Relaxed structures: Pd2BiTe3

In Pd2BiTe3, one Bi atom in 6 was replaced by As or Mo. All runs used one cell of 36 atoms, in which the atoms and the lattice relaxed.

Pd2BiTe3 (started in P-3m1), relaxed in SOGGA (VASP):
{"group": "P-3", "cell": {"a": 8.057, "c": 5.139}, "sites": [["Bi", "2d", "1/3", "2/3", 0.7007], ["Pd", "1a", 0, 0, 0], ["Pd", "3e", 0, 0.5, 0], ["Te", "6g", 0.1699, 0.8298, 0.2581]]}

Pd2BiTe3 (P-3m1), relaxed in r2SCAN+rVV10 (our DFT code):
{"group": "P-3m1", "cell": {"a": 8.117, "c": 5.274}, "sites": [["Bi", "2d", "1/3", "2/3", 0.3033], ["Pd", "1a", 0, 0, 0], ["Pd", "3e", 0, 0.5, 0], ["Te", "6i", 0.1718, 0.3437, 0.7449]]}

As substituting for Bi in Pd2BiTe3 (P-3m1), 1 in 6, relaxed in r2SCAN (our DFT code):
{"group": "R3", "cell": {"a": 14.117, "c": 15.759}, "sites": [["As", "3a", 0, 0, 0.9028], ["Bi", "3a", 0, 0, 0.2322], ["Bi", "3a", 0, 0, 0.5672], ["Bi", "9b", 0, 0.6739, 0.0972], ["Pd", "9b", 0, 0.8396, 0.9942], ["Pd", "9b", 0.0001, 0.3307, 0.6681], ["Pd", "9b", 0.0012, 0.8347, 0.6689], ["Pd", "9b", 0.1668, 0.6679, 0.9998], ["Te", "9b", 0.0003, 0.5043, 0.5808], ["Te", "9b", 0.0011, 0.5043, 0.2495], ["Te", "9b", 0.0014, 0.1625, 0.4178], ["Te", "9b", 0.1581, 0.001, 0.7565], ["Te", "9b", 0.1609, 0.0003, 0.0827], ["Te", "9b", 0.1611, 0.8262, 0.2504]]}

As substituting for Bi in Pd2BiTe3 (P-3m1), 1 in 6, relaxed in PBEsol (our DFT code):
{"group": "R3", "cell": {"a": 13.988, "c": 15.377}, "sites": [["As", "3a", 0, 0, 0.9043], ["Bi", "3a", 0, 0, 0.234], ["Bi", "3a", 0, 0, 0.5685], ["Bi", "9b", 0.0002, 0.674, 0.0964], ["Pd", "9b", 0.0004, 0.3305, 0.6681], ["Pd", "9b", 0.0004, 0.8408, 0.9937], ["Pd", "9b", 0.001, 0.8341, 0.6686], ["Pd", "9b", 0.1668, 0.6681, 0], ["Te", "9b", 0.0004, 0.5017, 0.5797], ["Te", "9b", 0.0005, 0.5034, 0.247], ["Te", "9b", 0.0017, 0.1646, 0.4196], ["Te", "9b", 0.1592, 0.0008, 0.758], ["Te", "9b", 0.163, 0.8284, 0.2486], ["Te", "9b", 0.1633, 0.0007, 0.0846]]}

As substituting for Bi in Pd2BiTe3 (P-3m1), 1 in 6, relaxed in SOGGA (VASP):
{"group": "R3", "cell": {"a": 13.921, "c": 15.223}, "sites": [["As", "3a", 0, 0, 0.2363], ["Bi", "3a", 0, 0, 0.5677], ["Bi", "3a", 0, 0, 0.902], ["Bi", "9b", 0.0002, 0.6746, 0.4296], ["Pd", "9b", 0.0005, 0.3303, 0.0016], ["Pd", "9b", 0.0005, 0.8415, 0.3266], ["Pd", "9b", 0.001, 0.834, 0.0021], ["Pd", "9b", 0.1667, 0.6682, 0.3335], ["Te", "9b", 0.0004, 0.5011, 0.9125], ["Te", "9b", 0.0005, 0.5031, 0.5796], ["Te", "9b", 0.0019, 0.1652, 0.7536], ["Te", "9b", 0.1593, 0.0008, 0.0923], ["Te", "9b", 0.1637, 0.829, 0.5814], ["Te", "9b", 0.1639, 0.0007, 0.4187]]}

As substituting for Bi in Pd2BiTe3 (P-3m1), 1 in 6, relaxed in r2SCAN+rVV10 (our DFT code):
{"group": "R3", "cell": {"a": 14.03, "c": 15.612}, "sites": [["As", "3a", 0, 0, 0.234], ["Bi", "3a", 0, 0, 0.5663], ["Bi", "3a", 0, 0, 0.901], ["Bi", "9b", 0.0002, 0.6741, 0.4303], ["Pd", "9b", 0.0002, 0.8403, 0.3274], ["Pd", "9b", 0.0002, 0.3306, 0.0016], ["Pd", "9b", 0.0011, 0.8344, 0.0021], ["Pd", "9b", 0.1668, 0.668, 0.3333], ["Te", "9b", 0.0004, 0.5035, 0.913], ["Te", "9b", 0.0007, 0.5038, 0.5812], ["Te", "9b", 0.0016, 0.1634, 0.7526], ["Te", "9b", 0.1582, 0.0009, 0.0913], ["Te", "9b", 0.162, 0.0004, 0.4176], ["Te", "9b", 0.1621, 0.8274, 0.5825]]}

As substituting for Bi in Pd2BiTe3 (P-3m1), 1 in 6, relaxed in HSE06 (our DFT code) (doubtful: this method may have relaxed the cell to another structure than the given one):
{"group": "R3", "cell": {"a": 14.123, "c": 15.605}, "sites": [["As", "3a", 0, 0, 0.2149], ["Bi", "3a", 0, 0, 0.5661], ["Bi", "3a", 0, 0, 0.9023], ["Bi", "9b", 0.0082, 0.668, 0.0973], ["Pd", "9b", 0.0006, 0.8336, 0.6661], ["Pd", "9b", 0.0006, 0.3337, 0.3345], ["Pd", "9b", 0.0007, 0.8348, 0.0043], ["Pd", "9b", 0.1629, 0.1609, 0.3272], ["Te", "9b", 0.0002, 0.162, 0.749], ["Te", "9b", 0.0004, 0.5117, 0.9124], ["Te", "9b", 0.0017, 0.162, 0.4137], ["Te", "9b", 0.0026, 0.5026, 0.5865], ["Te", "9b", 0.1515, 0.0011, 0.0939], ["Te", "9b", 0.165, 0.829, 0.5873]]}

Mo substituting for Bi in Pd2BiTe3 (P-3m1), 1 in 6, relaxed in r2SCAN (our DFT code):
{"group": "R3", "cell": {"a": 14.429, "c": 15.405}, "sites": [["Bi", "3a", 0, 0, 0.5603], ["Bi", "3a", 0, 0, 0.9035], ["Bi", "9b", 0.0008, 0.667, 0.76], ["Mo", "3a", 0, 0, 0.258], ["Pd", "9b", 0.0031, 0.3414, 0.9914], ["Pd", "9b", 0.0103, 0.8434, 0.6612], ["Pd", "9b", 0.1535, 0.67, 0.9805], ["Pd", "9b", 0.1561, 0.1512, 0.0189], ["Te", "9b", 0.0033, 0.1359, 0.1273], ["Te", "9b", 0.0033, 0.1544, 0.3872], ["Te", "9b", 0.0273, 0.5152, 0.5917], ["Te", "9b", 0.1564, 0.8051, 0.2361], ["Te", "9b", 0.1678, 0.0087, 0.7452], ["Te", "9b", 0.1709, 0.3456, 0.5932]]}

Mo substituting for Bi in Pd2BiTe3 (P-3m1), 1 in 6, relaxed in PBEsol (our DFT code):
{"group": "R3", "cell": {"a": 14.271, "c": 14.981}, "sites": [["Bi", "3a", 0, 0, 0.2236], ["Bi", "3a", 0, 0, 0.571], ["Bi", "9b", 0.0039, 0.6672, 0.0949], ["Mo", "3a", 0, 0, 0.9273], ["Pd", "9b", 0.0015, 0.3404, 0.6574], ["Pd", "9b", 0.0077, 0.8434, 0.3292], ["Pd", "9b", 0.1523, 0.6672, 0.6465], ["Pd", "9b", 0.1585, 0.1536, 0.684], ["Te", "9b", 0.0012, 0.1549, 0.0566], ["Te", "9b", 0.0034, 0.1371, 0.7937], ["Te", "9b", 0.0256, 0.5136, 0.2544], ["Te", "9b", 0.164, 0.8117, 0.903], ["Te", "9b", 0.1684, 0.0061, 0.4163], ["Te", "9b", 0.1715, 0.8279, 0.2567]]}

Mo substituting for Bi in Pd2BiTe3 (P-3m1), 1 in 6, relaxed in SOGGA (VASP):
{"group": "R3", "cell": {"a": 14.188, "c": 14.84}, "sites": [["Bi", "3a", 0, 0, 0.5558], ["Bi", "3a", 0, 0, 0.9041], ["Bi", "9b", 0.0048, 0.6674, 0.4286], ["Mo", "3a", 0, 0, 0.2612], ["Pd", "9b", 0.0005, 0.8189, 0.3129], ["Pd", "9b", 0.0014, 0.3397, 0.9911], ["Pd", "9b", 0.007, 0.8437, 0.6628], ["Pd", "9b", 0.1592, 0.1539, 0.0168], ["Te", "9b", 0.0005, 0.1551, 0.3911], ["Te", "9b", 0.0039, 0.1378, 0.127], ["Te", "9b", 0.0253, 0.5136, 0.5868], ["Te", "9b", 0.1663, 0.8135, 0.236], ["Te", "9b", 0.1691, 0.0056, 0.751], ["Te", "9b", 0.1706, 0.8281, 0.5888]]}

Mo substituting for Bi in Pd2BiTe3 (P-3m1), 1 in 6, relaxed in r2SCAN+rVV10 (our DFT code):
{"group": "R3", "cell": {"a": 14.242, "c": 15.349}, "sites": [["Bi", "3a", 0, 0, 0.2263], ["Bi", "3a", 0, 0, 0.5705], ["Bi", "9b", 0.001, 0.6642, 0.7622], ["Mo", "3a", 0, 0, 0.9185], ["Pd", "9b", 0.001, 0.3381, 0.6604], ["Pd", "9b", 0.0059, 0.8402, 0.3286], ["Pd", "9b", 0.1592, 0.1563, 0.6813], ["Pd", "9b", 0.1606, 0.6684, 0.6497], ["Te", "9b", 0.0019, 0.138, 0.7874], ["Te", "9b", 0.002, 0.1585, 0.0638], ["Te", "9b", 0.0193, 0.5118, 0.2542], ["Te", "9b", 0.1578, 0.8125, 0.9038], ["Te", "9b", 0.1663, 0.0048, 0.4147], ["Te", "9b", 0.1703, 0.8281, 0.2555]]}

Mo substituting for Bi in Pd2BiTe3 (P-3m1), 1 in 6, relaxed in HSE06 (our DFT code) (doubtful: this method may have relaxed the cell to another structure than the given one):
{"group": "R3", "cell": {"a": 14.442, "c": 15.228}, "sites": [["Bi", "3a", 0, 0, 0.2276], ["Bi", "3a", 0, 0, 0.5586], ["Bi", "9b", 0.0094, 0.6693, 0.4258], ["Mo", "3a", 0, 0, 0.9309], ["Pd", "9b", 0.0045, 0.3264, 0.9882], ["Pd", "9b", 0.0158, 0.8464, 0.329], ["Pd", "9b", 0.1437, 0.6701, 0.6453], ["Pd", "9b", 0.1497, 0.1419, 0.6883], ["Te", "9b", 0.0037, 0.1499, 0.0448], ["Te", "9b", 0.0063, 0.1364, 0.8012], ["Te", "9b", 0.0363, 0.5195, 0.2615], ["Te", "9b", 0.1612, 0.8008, 0.9025], ["Te", "9b", 0.1693, 0.0137, 0.4117], ["Te", "9b", 0.1708, 0.3498, 0.2628]]}
